Relaxed structures: Cs4AgAu3O4

In Cs4AgAu3O4, one Au atom in 9 (site 1 of 2) was replaced by Co or Pb. All runs used one cell of 36 atoms, in which the atoms and the lattice relaxed.

Cs4AgAu3O4 (Fmm2), relaxed in r2SCAN:
{"group": "Fmm2", "cell": {"a": 6.204, "b": 14.602, "c": 14.324}, "sites": [["Ag", "4a", 0, 0, 0.8556], ["Au", "4a", 0, 0, 0.1465], ["Au", "8c", 0, 0.1437, 0.9989], ["Cs", "8c", 0, 0.1515, 0.3507], ["Cs", "8c", 0, 0.1524, 0.6504], ["O", "8c", 0, 0.1388, 0.1409], ["O", "8c", 0, 0.1418, 0.8581]]}

Co substituting for Au (site 1 of 2) in Cs4AgAu3O4 (Fmm2), 1 in 9, spin-polarized, relaxed in r2SCAN:
36
Lattice="0.1404 10.1907 0 10.2018 0.1403 0 5.0307 -5.0252 -9.3058" pbc="T T T"
O 12.363 -4.902 -9.283
Au 13.739 -3.412 -9.296
Cs 13.26 0.208 -9.301
O 5.138 2.258 -9.291
Cs 10.265 3.203 -9.303
Ag 6.627 3.695 -9.303
Au 13.893 3.803 -9.28
O 8.065 5.183 -9.303
O 9.977 -2.582 -6.204
Cs 5.1 -1.957 -6.204
Co 8.818 -1.254 -6.204
Ag 11.533 -1.165 -6.204
O 7.502 -0.044 -6.204
O 13.134 0.192 -6.204
Au 8.852 1.499 -6.204
Au 11.768 1.678 -6.204
Cs 5.175 2.059 -6.204
O 10.225 3.01 -6.204
Cs 8.226 5.24 -6.204
Cs 12.241 5.308 -6.204
Cs 7.124 0.047 -3.091
Cs 3.058 0.068 -3.106
O 5.138 2.258 -3.117
Cs 10.265 3.203 -3.105
Au 3.691 3.663 -3.128
Ag 6.627 3.695 -3.104
O 2.302 5.148 -3.125
O 8.065 5.183 -3.104
Au 3.678 6.638 -3.112
Au 6.656 6.625 -3.101
Cs 10.245 7.271 -3.095
O 5.17 8.012 -3.101
Au 1.485 1.459 -0.001
Cs 5.074 2.106 -0.007
O 10.2 2.987 -0.001
Cs 2.093 5.073 -0.011

Co substituting for Au (site 1 of 2) in Cs4AgAu3O4 (Fmm2), 1 in 9, spin-polarized, relaxed in PBEsol:
36
Lattice="0.1573 10.0722 0 10.0822 0.1573 0 4.9624 -4.9575 -9.2039" pbc="T T T"
O 12.189 -4.821 -9.181
Au 13.562 -3.342 -9.195
Cs 13.106 0.24 -9.199
O 5.095 2.227 -9.189
Cs 10.158 3.181 -9.2
Ag 6.566 3.653 -9.201
Au 13.736 3.782 -9.175
O 7.992 5.126 -9.201
O 9.851 -2.542 -6.136
Cs 5.042 -1.928 -6.136
Co 8.727 -1.205 -6.136
Ag 11.383 -1.113 -6.136
O 7.396 -0.036 -6.136
O 12.995 0.208 -6.136
Au 8.761 1.487 -6.136
Au 11.639 1.692 -6.136
Cs 5.114 2.04 -6.136
O 10.103 3.016 -6.136
Cs 8.132 5.204 -6.136
Cs 12.105 5.264 -6.136
Cs 7.048 0.048 -3.056
Cs 3.024 0.082 -3.073
O 5.095 2.227 -3.083
Cs 10.158 3.181 -3.072
Au 3.654 3.625 -3.097
Ag 6.566 3.653 -3.071
O 2.264 5.094 -3.091
O 7.992 5.126 -3.071
Au 3.637 6.573 -3.077
Au 6.588 6.56 -3.067
Cs 10.126 7.206 -3.062
O 5.116 7.945 -3.067
Au 1.469 1.445 -0.001
Cs 5.006 2.091 -0.006
O 10.079 2.988 -0.001
Cs 2.086 5.005 -0.012

Pb substituting for Au (site 1 of 2) in Cs4AgAu3O4 (Fmm2), 1 in 9, spin-polarized, relaxed in r2SCAN:
36
Lattice="0.1487 10.3748 0 10.3787 0.1487 0 5.115 -5.1131 -9.2614" pbc="T T T"
O 15.505 -2.094 -9.251
Au 6.635 -3.625 -9.219
O 8.189 5.287 -9.238
O 10.424 -2.543 -6.174
Cs 4.79 -2.129 -6.174
Pb 8.325 -1.894 -6.174
Ag 11.836 -1.104 -6.174
O 7.692 0.244 -6.174
O 13.383 0.283 -6.174
Au 9.086 1.655 -6.174
Au 12.028 1.766 -6.174
Cs 5.271 2.077 -6.174
O 10.516 3.11 -6.174
Cs 8.273 4.977 -6.174
Cs 12.436 5.422 -6.174
Cs 3.161 0.104 -3.056
Cs 7.188 0.108 -3.067
O 5.242 2.365 -3.079
Cs 10.485 3.308 -3.059
Au 3.791 3.766 -3.087
Ag 6.735 3.807 -3.068
O 2.407 5.258 -3.08
O 8.189 5.287 -3.11
Au 6.783 6.75 -3.129
Au 3.785 6.752 -3.071
Cs 10.48 7.349 -3.073
O 5.275 8.132 -3.097
O 7.522 0.145 -0.007
Au 8.9 1.639 -0.017
Cs 5.216 2.087 -0.015
Cs 2.073 5.221 -0.02
Cs 8.425 5.366 -0.031
O 0.127 7.478 -0.008
Cs 5.37 8.421 -0.029
Ag 1.62 8.92 -0.019
Au 9.055 9.028 0

Pb substituting for Au (site 1 of 2) in Cs4AgAu3O4 (Fmm2), 1 in 9, spin-polarized, relaxed in PBEsol:
36
Lattice="0.1062 10.238 0 10.2398 0.1063 0 5.0668 -5.0659 -9.1584" pbc="T T T"
Au 6.593 -3.569 -9.077
O 5.09 -2.195 -9.132
O 8.089 5.201 -9.12
O 10.273 -2.603 -6.106
Cs 4.706 -2.127 -6.106
Pb 8.171 -1.955 -6.106
Ag 11.66 -1.165 -6.106
O 7.539 0.181 -6.106
O 13.192 0.208 -6.106
Au 8.934 1.577 -6.106
Au 11.846 1.685 -6.106
Cs 5.179 2.025 -6.106
O 10.351 3.029 -6.106
Cs 8.131 4.845 -6.106
Cs 12.245 5.292 -6.106
Au 3.726 3.703 -3.053
O 8.089 5.201 -3.091
Au 6.699 6.669 -3.134
O 5.196 8.043 -3.079
Cs 3.112 0.093 -3.015
Cs 7.108 0.093 -3.034
O 5.171 2.309 -3.047
Cs 10.332 3.215 -3.018
Ag 6.641 3.746 -3.039
O 2.345 5.182 -3.046
Au 3.723 6.66 -3.042
Cs 10.326 7.225 -3.039
O 7.412 0.116 -0.007
Au 8.79 1.595 -0.011
Cs 5.153 2.053 -0.014
Cs 2.041 5.159 -0.018
Cs 8.285 5.265 -0.038
O 0.104 7.375 -0.006
Cs 5.265 8.281 -0.035
Ag 1.574 8.811 -0.014
Au 8.899 8.875 0
